Relaxed structures from a DFT study of Si on Hf's site in HfO2 (P42/nmc)

They can include metastable forms and reference structures, such as a clean host or a free molecule. Learned potentials proposed many of the starting structures, and made any amorphous part.

A periodic cell (Hf19O40Si, charge +2), relaxed in r2SCAN:
60
Lattice="3.5764 7.1528 -5.2019 3.5764 7.1528 5.2019 7.1528 -3.5764 -5.2019" pbc="T T T"
O 9.939 5.921 -8.091
O 9.911 2.889 -8.041
O 7.928 4.431 -7.573
Hf 6.182 4.479 -6.525
Hf 9.672 4.483 -6.494
O 6.217 6.253 -5.552
O 6.22 2.73 -5.495
O 13.408 9.816 -5.48
O 9.896 2.705 -5.419
O 9.904 6.262 -5.45
O 7.982 0.996 -5.051
O 4.378 4.439 -5.042
O 8.092 4.502 -4.979
O 11.774 7.991 -4.991
O 7.988 8.064 -4.891
Hf 8.013 -0.765 -4.035
Hf 4.421 6.173 -4.028
Hf 11.617 9.831 -3.951
Hf 4.455 2.737 -3.922
Hf 7.993 2.725 -3.898
Hf 7.94 6.276 -3.882
Hf 7.983 9.869 -3.941
Hf 11.53 6.336 -3.84
O 2.66 2.506 -2.986
O 6.152 6.035 -2.982
O 6.185 10.07 -3.023
O 6.234 2.816 -2.883
O 9.754 6.511 -2.891
O 9.773 9.667 -2.92
O 9.763 2.549 -2.847
O 7.9 0.877 -2.41
O 4.369 4.414 -2.408
O 8.101 4.513 -2.365
O 11.703 8.077 -2.416
O 8.051 11.628 -2.418
O 4.546 0.772 -2.3
O 7.779 8.034 -2.184
Hf 2.67 0.912 -1.386
Hf 6.236 4.537 -1.393
Hf 9.844 8.09 -1.361
Hf 6.183 11.513 -1.401
Hf 2.69 4.556 -1.303
Hf 6.253 0.907 -1.231
Hf 9.779 4.446 -1.227
O 4.784 8.011 -1.155
Si 6.754 8.021 -0.869
O 2.674 2.741 -0.383
O 6.521 6.407 -0.389
O 6.49 9.638 -0.427
O 6.36 2.679 -0.288
O 9.876 6.279 -0.302
O 4.604 4.506 0.189
O 8.065 4.466 0.258
O 4.558 8.037 0.325
O 8.114 8.031 0.317
O 0.959 0.907 0.413
Hf 8.072 6.193 1.338
Hf 4.377 6.162 1.368
O 6.225 6.32 2.247
O 4.348 8.059 2.847

A periodic cell (Hf47O96Si, charge -2), relaxed in r2SCAN:
144
Lattice="0 -7.1528 10.4038 7.1528 -10.7293 0 7.1528 10.7293 0" pbc="T T T"
O 1.006 0.953 0.153
O 8.012 -6.32 0.266
O 4.424 -6.246 0.283
O 4.477 -2.719 0.278
O 8.066 -2.716 0.325
O 11.582 -2.668 0.306
O 4.53 0.899 0.348
O 8.047 0.879 0.309
O 11.493 0.909 0.319
O 4.587 4.526 0.293
O 8.009 4.495 0.307
O 8.048 8.119 0.264
Hf 4.436 2.756 1.239
Hf 7.917 -8.092 1.347
Hf 4.384 -4.477 1.326
Hf 7.992 -4.523 1.307
Hf 11.599 -4.428 1.321
Hf 4.471 -0.906 1.296
Hf 8.066 -0.912 1.328
Hf 11.542 -0.865 1.303
Hf 0.784 -0.786 1.273
Hf 7.979 2.703 1.315
Hf 11.54 2.707 1.307
Hf 8.006 6.333 1.256
O 9.779 -7.844 2.164
O 13.316 -1.193 2.229
O 6.285 -1.119 2.249
O 6.138 -7.829 2.302
O 9.813 -4.602 2.278
O 2.6 -4.486 2.302
O 6.184 -4.489 2.29
O 2.59 -0.824 2.305
O 6.193 2.458 2.279
O 9.787 2.579 2.318
O 6.256 6.224 2.309
O 9.83 -1.014 2.365
O 7.613 -9.856 2.579
O 4.345 -6.207 2.894
O 7.964 -6.236 2.923
O 11.556 -2.884 2.937
O 8.047 -2.848 2.936
O 0.887 -2.71 2.887
O 4.389 -2.692 2.865
O 8.052 0.738 2.911
O 11.632 0.809 2.892
O 4.524 4.387 2.937
O 8.01 4.358 2.874
O 4.514 0.526 2.989
Si 2.905 0.498 3.675
Hf 9.804 -6.368 3.768
Hf 6.198 -2.676 3.841
Hf 13.373 -2.669 3.82
Hf 2.603 -6.243 3.93
Hf 6.156 -6.241 3.912
Hf 2.633 -2.653 3.923
Hf 9.823 0.861 3.934
Hf 6.212 -9.827 3.99
Hf 9.795 -2.796 3.969
Hf 6.287 0.913 3.95
Hf 6.284 4.531 3.981
O 2.947 -0.814 4.822
O 6.583 2.699 4.821
O 6.173 -11.669 4.898
O 6.003 -8.041 4.868
O 9.879 -4.651 4.939
O 2.679 -4.425 4.892
O 6.167 -4.423 4.893
O 13.596 -4.377 4.907
O 9.862 -0.968 4.916
O 6.382 -0.943 4.897
O 9.826 2.679 4.898
O 9.864 -7.69 5.261
O 4.38 -9.868 5.527
O 7.725 -6.28 5.533
O 4.405 -6.216 5.515
O 8.15 -2.767 5.527
O 11.576 -2.757 5.513
O 4.498 -2.636 5.494
O 1.046 -2.541 5.502
O 8.152 0.849 5.518
O 8.127 4.537 5.496
O 7.779 -9.783 5.557
O 12.015 -6.255 5.604
O 4.789 1 5.594
Hf 4.482 -8.031 6.497
Hf 8.096 -8.021 6.527
Hf 8.011 -4.539 6.52
Hf 11.579 -4.503 6.545
Hf 0.901 -4.382 6.468
Hf 4.486 -4.418 6.472
Hf 8.039 -0.953 6.487
Hf 11.565 -0.941 6.482
Hf 4.474 -0.829 6.482
Hf 8.048 2.69 6.453
Hf 7.97 -11.529 6.554
Hf 11.515 -8.013 6.576
O 6.195 -11.661 7.518
O 9.819 -11.562 7.454
O 2.682 -8.004 7.51
O 6.26 -8.044 7.517
O 9.798 -4.488 7.537
O 13.406 -4.464 7.522
O 2.693 -4.397 7.471
O 6.245 -4.426 7.521
O 6.275 -0.851 7.506
O 9.824 -0.911 7.529
O 6.268 2.732 7.503
O 9.782 -8.135 7.688
O 0.913 -6.201 8.026
O 8.023 -13.403 8.082
O 8.008 -9.916 8.143
O 4.454 -9.821 8.093
O 8.041 -6.253 8.107
O 11.566 -6.274 8.124
O 4.488 -6.248 8.103
O 11.598 -2.727 8.113
O 4.472 -2.598 8.087
O 8.029 -2.649 8.106
O 4.46 0.911 8.139
O 8.054 0.951 8.081
Hf 13.445 -6.234 8.999
Hf 2.676 -2.689 9.05
Hf 6.249 -13.437 9.122
Hf 6.213 -9.85 9.124
Hf 2.672 -9.796 9.098
Hf 9.812 -9.845 9.149
Hf 2.682 -6.256 9.069
Hf 6.24 -6.27 9.123
Hf 9.805 -2.656 9.106
Hf 6.247 -2.635 9.116
Hf 6.278 0.953 9.076
Hf 9.798 -6.252 9.193
O 2.888 -4.444 10.01
O 6.197 -15.248 10.129
O 6.283 -11.65 10.106
O 9.841 -11.666 10.101
O 6.243 -8.061 10.107
O 2.767 -8.028 10.106
O 13.412 -7.961 10.099
O 6.29 -4.453 10.094
O 9.777 -4.435 10.128
O 9.791 -0.867 10.112
O 6.302 -0.818 10.097
O 9.803 -8.057 10.193

A periodic cell (Hf19O40Si, charge -2), relaxed in r2SCAN:
60
Lattice="3.5764 7.1528 -5.2019 3.5764 7.1528 5.2019 7.1528 -3.5764 -5.2019" pbc="T T T"
O 9.825 2.379 -8.148
O 8.174 4.635 -7.496
Hf 6.367 4.405 -6.466
Hf 9.894 4.516 -6.406
O 9.668 2.664 -5.598
O 6.441 2.64 -5.538
O 6.461 6.23 -5.525
O 13.56 9.707 -5.501
O 9.768 6.345 -5.443
O 11.682 7.932 -4.973
O 8.01 0.807 -4.869
O 4.735 4.45 -4.873
O 8.092 4.454 -4.884
O 7.918 8.099 -4.746
Hf 8.042 -1.091 -3.963
Hf 7.985 6.223 -3.95
Hf 4.479 2.639 -3.871
Hf 8.135 2.616 -3.922
Hf 11.681 9.685 -3.948
Hf 8.168 9.896 -3.873
Hf 4.479 6.193 -3.836
Hf 11.475 6.223 -3.802
O 2.622 2.781 -3.021
O 9.981 10.146 -2.987
O 6.296 -0.618 -2.884
O 6.328 2.674 -2.94
O 9.971 2.705 -2.936
O 6.285 6.024 -2.908
O 6.257 9.851 -2.887
O 9.705 6.285 -2.794
O 4.159 8.024 -2.587
O 8.16 1.081 -2.291
O 4.478 4.343 -2.266
O 8.114 4.339 -2.287
O 11.503 8.014 -2.327
O 8.16 11.678 -2.326
O 4.481 1.191 -2.158
O 8.214 8.452 -2.178
Si 6.598 8.485 -1.486
Hf 6.342 0.921 -1.404
Hf 6.295 4.441 -1.382
Hf 6.361 11.602 -1.378
Hf 2.708 0.857 -1.268
Hf 9.876 4.316 -1.315
Hf 2.648 4.428 -1.329
Hf 9.868 7.913 -1.098
O 6.656 9.847 -0.397
O 2.51 2.65 -0.341
O 6.254 2.673 -0.272
O 9.969 6.074 -0.233
O 6.342 5.888 -0.024
O 1.03 0.718 0.202
O 8.332 4.31 0.313
O 4.226 4.465 0.309
O 4.275 8.054 0.335
O 8.32 7.945 0.447
Hf 4.644 6.26 1.248
Hf 8.076 6.093 1.282
O 6.345 6.444 2.364
O 4.492 8.15 2.88

A periodic cell (Hf47O96Si, charge -2), relaxed in r2SCAN:
144
Lattice="0 -7.1528 10.4038 7.1528 -10.7293 0 7.1528 10.7293 0" pbc="T T T"
O 1.025 0.763 0.164
O 8.081 -6.353 0.307
O 4.537 -6.32 0.295
O 4.617 -2.784 0.303
O 8.047 -2.711 0.344
O 11.51 -2.704 0.32
O 7.986 0.916 0.309
O 11.601 0.857 0.284
O 4.413 4.494 0.317
O 8.052 4.494 0.289
O 8.088 8.047 0.267
O 4.556 0.864 0.375
Hf 4.486 -1.003 1.238
Hf 7.997 -8.212 1.27
Hf 4.489 -4.56 1.316
Hf 8.055 -4.555 1.289
Hf 8.01 -0.906 1.312
Hf 11.559 -0.929 1.309
Hf 11.609 2.614 1.295
Hf 4.519 2.678 1.311
Hf 8.091 2.692 1.311
Hf 8.021 6.268 1.333
Hf 11.543 -4.473 1.367
Hf 0.807 -0.914 1.363
O 2.676 -1.112 2.17
O 6.323 2.966 2.229
O 9.774 -8.136 2.336
O 6.217 -7.804 2.26
O 2.706 -4.355 2.287
O 6.289 -4.447 2.325
O 13.316 -1.149 2.276
O 6.228 -0.66 2.295
O 9.808 -0.732 2.304
O 9.873 2.791 2.307
O 6.209 6.287 2.299
O 9.773 -4.463 2.381
O 7.667 -9.862 2.59
O 8.075 -6.237 2.921
O 4.443 -6.079 2.933
O 0.852 -2.699 2.942
O 11.504 -2.723 2.92
O 4.574 -2.596 2.94
O 8.053 -2.556 2.916
O 11.664 0.977 2.881
O 8.067 1.084 2.916
O 4.418 4.488 2.901
O 8.083 4.649 2.91
O 4.572 1.296 3.018
Si 2.958 1.291 3.685
Hf 6.26 -6.275 3.828
Hf 2.706 -2.564 3.776
Hf 13.332 -2.677 3.919
Hf 9.85 0.929 3.922
Hf 6.24 4.475 3.861
Hf 6.252 -9.812 3.978
Hf 9.823 -6.287 3.955
Hf 2.669 -6.119 3.953
Hf 6.322 -2.77 3.992
Hf 9.79 -2.724 3.991
Hf 6.329 0.848 3.977
O 5.949 -11.592 4.832
O 10.135 -8.132 4.846
O 6.178 -7.992 4.921
O 6.489 -4.579 4.923
O 13.316 -4.493 4.898
O 2.674 -4.282 4.946
O 6.578 -0.944 4.857
O 9.826 -0.883 4.898
O 6.395 2.723 4.887
O 9.814 2.776 4.878
O 9.872 -4.533 4.962
O 2.717 -1.262 5.283
O 4.348 -9.768 5.526
O 8.225 -6.411 5.536
O 11.691 -6.303 5.526
O 4.414 -6.172 5.515
O 11.548 -2.708 5.539
O 8.133 0.925 5.516
O 8.107 4.578 5.471
O 7.689 -13.347 5.558
O 7.794 -9.885 5.563
O 8.163 -2.762 5.56
O 4.848 -2.715 5.587
O 4.816 0.779 5.612
Hf 8.064 2.765 6.422
Hf 11.642 -8.126 6.49
Hf 4.452 -7.98 6.492
Hf 8.069 -4.582 6.52
Hf 11.645 -4.511 6.491
Hf 0.894 -4.381 6.49
Hf 8.058 -0.904 6.484
Hf 11.65 -0.873 6.487
Hf 8.149 -11.628 6.565
Hf 8 -8.146 6.584
Hf 4.47 -4.442 6.585
Hf 4.414 -0.949 6.575
O 6.274 -11.627 7.51
O 9.844 -8.091 7.476
O 2.673 -8.026 7.481
O 6.222 -8.024 7.529
O 6.283 -4.489 7.526
O 9.861 -4.529 7.545
O 13.431 -4.466 7.525
O 2.67 -4.449 7.542
O 6.279 -0.947 7.528
O 9.854 -0.942 7.518
O 6.313 2.679 7.505
O 9.857 -11.517 7.7
O 0.906 -6.267 8.034
O 8.095 -13.399 8.109
O 4.479 -9.878 8.097
O 8.046 -9.801 8.143
O 8.042 -6.283 8.121
O 11.643 -6.302 8.1
O 4.478 -6.234 8.122
O 4.447 -2.687 8.133
O 8.067 -2.722 8.116
O 11.648 -2.719 8.123
O 8.07 0.821 8.085
O 4.498 0.934 8.157
Hf 13.441 -6.349 9.043
Hf 6.279 -13.494 9.101
Hf 2.688 -9.907 9.078
Hf 6.247 -9.92 9.123
Hf 2.668 -6.325 9.087
Hf 9.85 -6.267 9.09
Hf 6.291 -2.661 9.103
Hf 9.851 -2.7 9.087
Hf 6.312 0.867 9.086
Hf 9.85 -9.869 9.171
Hf 6.255 -6.274 9.16
Hf 2.693 -2.74 9.213
O 2.926 -8.119 10.012
O 6.335 -15.315 10.104
O 6.347 -11.712 10.108
O 6.286 -8.099 10.108
O 13.394 -8.081 10.12
O 9.776 -8.036 10.109
O 2.734 -4.543 10.143
O 9.833 -4.49 10.125
O 6.196 -4.448 10.098
O 6.254 -0.882 10.125
O 9.91 -0.932 10.121
O 9.779 -11.659 10.204

A periodic cell (Hf19O40Si, charge +3, atomic moments summing to 0.9 μB), relaxed in r2SCAN:
60
Lattice="3.5764 7.1528 -5.2019 3.5764 7.1528 5.2019 7.1528 -3.5764 -5.2019" pbc="T T T"
O 9.946 2.8 -8.02
O 10.033 6.026 -7.931
O 8.081 4.421 -7.444
Hf 10.107 4.404 -6.46
Hf 6.237 4.463 -6.47
O 5.858 2.578 -5.535
O 6.187 6.297 -5.472
O 9.822 2.652 -5.383
O 9.773 6.171 -5.374
O 13.262 9.93 -5.439
O 7.948 0.984 -5.057
O 4.323 4.575 -4.962
O 11.705 7.949 -4.961
O 7.806 4.392 -4.891
O 7.997 8.034 -4.911
Hf 8.038 -0.746 -3.992
Hf 4.42 2.807 -3.968
Hf 8.163 9.907 -4.009
Hf 7.989 6.199 -3.921
Hf 4.572 6.325 -3.887
Hf 11.697 9.804 -3.94
Hf 8.093 2.688 -3.836
Hf 11.538 6.19 -3.846
Hf 4.611 -1.126 -3.581
O 6.268 9.824 -3.014
O 6.235 2.749 -2.921
O 6.272 5.928 -2.868
O 9.884 9.734 -2.915
O 9.841 2.516 -2.809
O 9.767 6.36 -2.772
O 8.007 0.869 -2.389
O 4.371 4.296 -2.406
O 11.715 8.048 -2.418
O 8.056 11.537 -2.378
O 4.593 0.728 -2.347
O 8.16 4.355 -2.323
O 7.875 8.138 -2.274
O 4.862 7.973 -2.161
Si 6.357 8.625 -1.745
Hf 6.266 4.285 -1.469
Hf 2.75 0.929 -1.357
Hf 9.891 8.088 -1.433
Hf 2.684 4.565 -1.317
Hf 6.249 11.73 -1.292
Hf 6.302 0.765 -1.229
Hf 9.811 4.602 -1.163
O 6.379 9.762 -0.531
O 2.74 2.778 -0.359
O 6.566 7.267 -0.416
O 6.278 2.567 -0.294
O 9.69 6.401 -0.115
O 4.781 4.628 0.17
O 7.836 4.539 0.28
O 0.821 0.983 0.367
O 7.506 7.698 0.434
O 4.314 7.989 0.399
Hf 4.423 6.236 1.429
O 6.237 9.567 2.173
O 6.255 6.211 2.34
O 4.399 8.034 2.987

A periodic cell (Hf19O40Si, charge +4), relaxed in HSE06:
60
Lattice="3.5764 7.1528 -5.2019 3.5764 7.1528 5.2019 7.1528 -3.5764 -5.2019" pbc="T T T"
O 9.959 2.871 -7.97
O 9.785 6.024 -7.944
O 7.95 4.409 -7.621
Hf 6.196 4.414 -6.501
Hf 9.944 4.476 -6.424
O 6.204 6.245 -5.47
O 9.83 2.617 -5.354
O 5.949 2.665 -5.411
O 9.839 6.286 -5.391
O 13.337 9.94 -5.386
O 7.86 0.977 -5.058
O 8.037 4.423 -5.045
O 4.32 4.611 -4.979
O 11.773 7.976 -4.983
O 8.009 8.063 -4.961
Hf 7.739 -0.763 -3.965
Hf 8.067 6.232 -3.968
Hf 8.32 9.883 -3.991
Hf 8.074 2.722 -3.875
Hf 11.602 6.201 -3.857
Hf 4.59 6.385 -3.872
Hf 11.712 9.828 -3.898
Hf 4.499 2.963 -3.825
O 4.662 0.897 -3.643
O 6.321 6.002 -2.952
O 2.688 2.633 -2.831
O 6.321 2.791 -2.754
O 9.806 6.492 -2.813
O 9.899 9.734 -2.784
O 9.812 2.555 -2.74
O 8.099 0.682 -2.393
O 4.457 4.5 -2.379
O 8.186 4.495 -2.444
O 11.711 8.15 -2.428
O 7.976 11.404 -2.384
O 4.54 0.858 -2.211
O 4.925 8.126 -2.185
O 7.775 8.232 -2.189
Hf 2.691 4.633 -1.399
Hf 6.34 4.59 -1.374
Hf 9.883 8.118 -1.393
Hf 2.569 0.836 -1.298
Si 6.366 8.122 -1.286
Hf 6.423 0.882 -1.19
Hf 9.782 4.545 -1.238
Hf 6.281 11.71 -1.209
O 6.54 6.714 -0.387
O 6.381 9.562 -0.407
O 2.746 2.803 -0.35
O 6.368 2.617 -0.168
O 9.644 6.356 -0.156
O 7.921 4.466 0.144
O 4.819 4.599 0.209
O 0.927 1.012 0.263
O 4.225 8.023 0.362
O 2.676 2.929 1.079
Hf 4.366 6.262 1.338
Hf 7.949 6.016 1.39
O 6.159 6.298 2.385
O 4.372 8.108 2.892

A periodic cell (Hf19O40Si, charge +3, net moment 1 μB), relaxed in HSE06:
60
Lattice="3.5764 7.1528 -5.2019 3.5764 7.1528 5.2019 7.1528 -3.5764 -5.2019" pbc="T T T"
O 9.789 2.779 -8.096
O 7.954 4.471 -7.635
Hf 9.776 4.429 -6.638
Hf 6.256 4.374 -6.517
Hf 9.862 7.916 -6.362
O 10.231 2.792 -5.519
O 6.199 6.159 -5.543
O 13.386 9.949 -5.473
O 6.274 2.722 -5.359
O 9.979 6.118 -5.299
O 8.143 4.385 -5.079
O 8.284 0.975 -4.906
O 11.831 7.971 -4.937
O 8.117 7.958 -4.849
Hf 8.058 6.108 -3.998
Hf 4.356 6.181 -4.007
Hf 8.108 -0.835 -3.925
Hf 7.946 9.771 -3.885
Hf 11.554 9.866 -3.939
Hf 4.527 2.701 -3.765
Hf 8.003 2.679 -3.833
Hf 11.475 6.491 -3.576
O 6.254 6.258 -2.999
O 9.859 2.619 -2.901
O 2.682 2.727 -2.852
O 6.246 10.161 -2.86
O 6.326 -0.992 -2.758
O 6.256 2.836 -2.791
O 9.722 9.721 -2.799
O 9.635 6.489 -2.712
O 8.095 4.49 -2.41
O 4.466 4.555 -2.394
O 8.147 11.787 -2.418
O 7.933 1.003 -2.34
O 4.654 7.951 -2.283
O 11.588 8.108 -2.255
O 4.545 0.908 -2.227
O 7.651 8.116 -2.17
Si 6.165 7.463 -1.757
Hf 6.248 11.798 -1.462
Hf 2.612 0.86 -1.359
Hf 6.273 4.373 -1.289
Hf 2.708 4.482 -1.27
Hf 9.794 4.595 -1.225
Hf 9.565 8.118 -1.248
O 6.137 6.351 -0.529
O 5.948 8.833 -0.425
O 2.751 2.645 -0.256
O 6.4 2.59 -0.221
O 9.902 6.342 -0.158
O 4.611 4.37 0.226
O 7.964 4.575 0.225
O 7.74 11.458 0.16
O 0.941 0.905 0.272
O 8.199 8.108 0.391
O 5.024 8.416 0.396
Hf 4.52 6.137 1.24
Hf 8.134 6.337 1.355
O 6.28 6.524 2.187
O 4.345 8.208 2.834

A periodic cell (Hf19O40Si, charge +2), relaxed in HSE06:
60
Lattice="3.5764 7.1528 -5.2019 3.5764 7.1528 5.2019 7.1528 -3.5764 -5.2019" pbc="T T T"
O 9.837 2.796 -7.97
O 9.879 5.992 -7.967
O 7.903 4.387 -7.558
Hf 6.162 4.461 -6.537
Hf 9.87 4.468 -6.404
O 6.214 2.719 -5.482
O 6.211 6.211 -5.51
O 9.69 2.652 -5.362
O 9.818 6.29 -5.372
O 13.391 9.891 -5.404
O 7.935 0.887 -4.968
O 8.065 4.498 -4.966
O 11.742 7.98 -4.915
O 7.96 8.074 -4.795
Hf 7.929 -0.87 -3.95
Hf 4.329 2.661 -4.028
Hf 7.934 2.716 -3.961
Hf 4.382 6.22 -3.977
Hf 7.879 6.258 -3.884
Hf 11.43 6.185 -3.831
Hf 4.484 -0.86 -3.663
Hf 11.537 9.708 -3.746
O 6.098 5.882 -2.957
O 6.282 9.813 -3.038
O 6.115 2.625 -2.872
O 9.669 9.609 -2.864
O 9.699 2.565 -2.78
O 9.65 6.323 -2.765
O 4.194 4.288 -2.523
O 8.001 11.599 -2.488
O 7.968 4.322 -2.391
O 11.579 8.024 -2.36
O 7.966 0.763 -2.328
O 4.486 0.654 -2.166
O 7.621 7.821 -2.076
O 4.758 8.054 -2.131
Si 6.247 8.655 -1.833
Hf 6.029 4.307 -1.609
Hf 2.598 0.894 -1.312
Hf 9.681 4.477 -1.328
Hf 2.574 4.566 -1.29
Hf 6.192 11.713 -1.296
Hf 6.256 0.861 -1.219
Hf 9.637 7.985 -1.218
O 6.357 9.661 -0.547
O 2.785 2.768 -0.402
O 6.272 2.674 -0.228
O 9.916 6.174 -0.219
O 7.109 5.335 -0.062
O 4.567 4.68 0.039
O 7.891 11.604 0.123
O 8.17 4.414 0.278
O 1.069 0.895 0.363
O 4.213 7.995 0.363
O 8.303 7.968 0.445
Hf 4.501 2.854 1.075
Hf 4.284 6.281 1.407
O 6.158 9.484 2.136
O 6.144 6.361 2.262
O 4.307 8.01 2.932

A periodic cell (Hf19O40Si), relaxed in HSE06:
60
Lattice="3.5764 7.1528 -5.2019 3.5764 7.1528 5.2019 7.1528 -3.5764 -5.2019" pbc="T T T"
O 9.899 2.822 -8.052
O 8.027 4.412 -7.574
Hf 6.306 4.447 -6.549
Hf 9.922 4.468 -6.456
O 9.833 2.598 -5.453
O 6.267 2.763 -5.452
O 6.251 6.201 -5.538
O 9.784 6.334 -5.463
O 13.352 9.855 -5.434
O 7.94 0.899 -4.97
O 4.257 4.394 -4.96
O 8.158 4.462 -4.971
O 11.763 7.982 -4.958
O 7.939 8.079 -4.849
Hf 8.076 -0.878 -3.929
Hf 4.49 2.654 -3.88
Hf 8.049 2.68 -3.9
Hf 4.467 6.17 -3.94
Hf 8.023 6.238 -3.928
Hf 11.54 6.262 -3.865
Hf 11.626 9.831 -3.905
Hf 8.054 9.921 -3.939
O 2.652 2.571 -2.957
O 6.243 5.903 -3.022
O 6.278 10.187 -3.021
O 6.338 -1.108 -2.845
O 9.833 2.571 -2.837
O 6.265 2.792 -2.837
O 9.762 6.474 -2.847
O 9.775 9.695 -2.85
O 7.968 0.903 -2.353
O 8.133 4.462 -2.355
O 11.647 8.107 -2.373
O 4.531 0.88 -2.269
O 4.394 4.419 -2.342
O 8.128 11.673 -2.343
O 7.703 8.025 -2.156
O 4.82 8.062 -2.159
Hf 6.263 4.554 -1.352
Hf 6.261 11.538 -1.351
Hf 2.684 0.893 -1.305
Hf 6.284 0.937 -1.258
Hf 9.817 4.422 -1.257
Hf 2.637 4.488 -1.348
Si 6.261 8.044 -1.303
Hf 9.752 8.046 -1.254
O 6.239 6.603 -0.448
O 6.279 9.486 -0.449
O 2.696 2.737 -0.335
O 9.891 6.178 -0.262
O 6.322 2.658 -0.232
O 4.688 4.543 0.241
O 7.91 4.532 0.246
O 1.005 0.859 0.352
O 8.402 8.026 0.416
O 4.119 8.064 0.415
Hf 4.456 6.284 1.323
Hf 8.138 6.252 1.337
O 6.295 6.37 2.243
O 4.415 8.059 2.932

A periodic cell (Hf19O40Si, charge -1, net moment 1 μB), relaxed in HSE06:
60
Lattice="3.5764 7.1528 -5.2019 3.5764 7.1528 5.2019 7.1528 -3.5764 -5.2019" pbc="T T T"
O 9.826 2.849 -8.03
O 8.097 4.737 -7.341
Hf 9.986 4.53 -6.473
Hf 6.345 4.463 -6.432
O 6.149 6.279 -5.533
O 6.21 2.734 -5.401
O 9.823 2.694 -5.441
O 9.697 6.358 -5.385
O 13.358 9.783 -5.436
O 7.932 0.987 -4.978
O 4.286 4.394 -4.958
O 11.826 7.869 -5.02
O 7.736 8.213 -4.949
O 8.014 4.519 -4.792
Hf 8.133 -0.841 -3.999
Hf 7.996 6.445 -3.956
Hf 11.626 9.667 -3.991
Hf 4.432 2.61 -3.949
Hf 4.448 6.167 -3.943
Hf 4.609 -0.927 -3.753
Hf 8.001 2.746 -3.79
Hf 11.399 6.262 -3.774
Hf 8.24 9.902 -3.839
O 6.346 10.222 -3.135
O 6.256 5.867 -3.034
O 9.852 2.539 -2.863
O 6.445 -1.009 -2.78
O 6.156 2.733 -2.801
O 9.646 6.217 -2.688
O 9.945 9.936 -2.714
O 7.998 0.951 -2.353
O 11.618 8.024 -2.401
O 4.543 0.821 -2.271
O 4.319 4.435 -2.346
O 8.184 11.7 -2.325
O 7.736 8.015 -2.249
O 4.856 8.069 -2.196
O 8.045 4.195 -2.14
Hf 2.66 0.917 -1.394
Hf 6.185 4.547 -1.361
Hf 6.312 11.526 -1.403
Hf 6.307 0.929 -1.283
Hf 2.595 4.575 -1.299
Si 6.295 8.026 -1.344
Hf 9.788 4.441 -1.17
Hf 9.761 8.035 -1.197
O 6.44 9.484 -0.58
O 2.398 2.756 -0.499
O 6.226 6.573 -0.528
O 6.338 2.655 -0.195
O 9.908 6.22 -0.189
O 4.622 4.512 0.236
O 0.849 0.854 0.384
O 7.987 4.494 0.408
O 8.349 7.975 0.384
O 4.184 8.118 0.378
Hf 4.442 6.311 1.319
O 6.185 9.598 2.117
O 6.273 6.443 2.181
O 4.346 8.021 2.929

A periodic cell (Hf19O40Si, charge -2), relaxed in HSE06:
60
Lattice="3.5764 7.1528 -5.2019 3.5764 7.1528 5.2019 7.1528 -3.5764 -5.2019" pbc="T T T"
O 9.804 2.843 -8.013
O 8.12 4.836 -7.242
Hf 10.041 4.531 -6.505
Hf 6.358 4.475 -6.382
O 6.116 6.327 -5.533
O 6.198 2.699 -5.409
O 9.867 2.74 -5.435
O 9.676 6.308 -5.388
O 13.376 9.736 -5.436
O 11.849 7.826 -5.057
O 7.992 1.032 -4.978
O 4.322 4.38 -4.963
O 7.737 8.261 -5.03
O 7.922 4.528 -4.71
Hf 8.143 -0.803 -4.024
Hf 4.409 2.57 -3.991
Hf 4.44 6.163 -3.953
Hf 8.017 6.517 -3.971
Hf 11.609 9.6 -3.994
Hf 11.314 6.293 -3.767
Hf 8.313 9.869 -3.82
Hf 4.64 -0.929 -3.731
Hf 7.956 2.757 -3.748
O 6.374 10.224 -3.18
O 6.264 5.884 -3.04
O 9.828 2.497 -2.883
O 6.478 -1.022 -2.788
O 6.108 2.745 -2.799
O 9.59 6.082 -2.651
O 10.015 10.043 -2.684
O 4.29 4.457 -2.36
O 11.64 7.999 -2.389
O 4.569 0.817 -2.299
O 7.968 0.937 -2.341
O 7.733 8.029 -2.283
O 8.2 11.723 -2.318
O 4.877 8.058 -2.194
O 8.014 4.107 -2.045
Hf 2.668 0.923 -1.458
Hf 6.139 4.553 -1.39
Hf 6.317 11.528 -1.435
Hf 2.595 4.604 -1.253
Si 6.306 8.016 -1.337
Hf 9.75 8.043 -1.286
Hf 6.29 0.935 -1.202
Hf 9.776 4.45 -1.107
O 2.329 2.741 -0.558
O 6.479 9.489 -0.619
O 6.232 6.554 -0.546
O 6.367 2.712 -0.195
O 9.944 6.276 -0.204
O 4.603 4.497 0.227
O 8.313 7.947 0.332
O 0.764 0.863 0.431
O 4.22 8.142 0.375
O 8.108 4.474 0.49
Hf 4.424 6.317 1.333
O 6.161 9.556 2.064
O 6.285 6.455 2.152
O 4.329 7.954 2.946
